Relaxed structures: Ba2TiNbS6

Films of Ba2TiNbS6 with (10-10) faces were cut to different thicknesses. Each has the bulk's composition, and bare surfaces. The in-plane lattice was held at the bulk's, and all atoms relaxed.

Ba2TiNbS6 (P-3m1), relaxed in LDA (VASP):
{"group": "P-3m1", "cell": {"a": 6.668, "c": 5.633}, "sites": [["Ba", "2d", "1/3", "2/3", 0.7493], ["Nb", "1b", 0, 0, 0.5], ["S", "6i", 0.1713, 0.3425, 0.2462], ["Ti", "1a", 0, 0, 0]]}

The (10-10) surface of Ba2TiNbS6 (P-3m1), 5.8 Å film, relaxed in LDA (VASP):
10
Lattice="5.6338 0 0 0 6.6677 0 0 0 16.9506" pbc="T T F"
S 4.255 3.334 6.522
Ba 4.222 0 6.904
S 1.393 1.625 7.424
S 1.393 5.043 7.424
Ti 0 3.334 8.475
Nb 2.817 3.334 8.475
S 4.241 1.625 9.527
S 4.241 5.043 9.527
Ba 1.412 0 10.047
S 1.379 3.334 10.429

The (10-10) surface of Ba2TiNbS6 (P-3m1), 11.5 Å film, relaxed in LDA (VASP):
20
Lattice="5.6338 0 0 0 6.6677 0 0 0 22.712" pbc="T T F"
S 4.307 3.334 6.459
Ba 4.238 0 6.93
S 1.384 1.598 7.437
S 1.384 5.07 7.437
Nb 2.802 3.334 8.293
Ti 0.018 3.334 8.51
S 4.231 1.66 9.482
S 4.231 5.007 9.482
Ba 1.43 0 10.417
S 1.433 3.334 10.395
S 4.201 0 12.317
Ba 4.204 3.334 12.295
S 1.403 1.674 13.23
S 1.403 4.994 13.23
Ti 5.616 0 14.202
Nb 2.832 0 14.419
S 4.25 1.736 15.275
S 4.25 4.932 15.275
Ba 1.395 3.334 15.782
S 1.327 0 16.253

The (10-10) surface of Ba2TiNbS6 (P-3m1), 17.3 Å film, relaxed in LDA (VASP):
30
Lattice="5.6338 0 0 0 6.6677 0 0 0 28.4734" pbc="T T F"
S 4.315 3.334 6.447
Ba 4.234 0 6.921
S 1.372 1.6 7.429
S 1.372 5.068 7.429
Nb 2.8 3.334 8.255
Ti 0.014 3.334 8.533
S 4.216 1.665 9.469
S 4.216 5.003 9.469
Ba 1.424 0 10.415
S 1.442 3.334 10.387
S 4.248 0 12.259
Ba 4.214 3.334 12.315
S 1.387 1.714 13.242
S 1.387 4.954 13.242
Ti 0 0 14.237
Nb 2.817 0 14.237
S 4.247 1.714 15.231
S 4.247 4.954 15.231
S 1.386 0 16.214
Ba 1.42 3.334 16.158
Ba 4.209 0 18.058
S 4.192 3.334 18.086
S 1.418 1.665 19.004
S 1.418 5.003 19.004
Ti 5.62 3.334 19.941
Nb 2.834 3.334 20.218
S 4.262 1.6 21.044
S 4.262 5.068 21.044
Ba 1.399 0 21.552
S 1.318 3.334 22.026
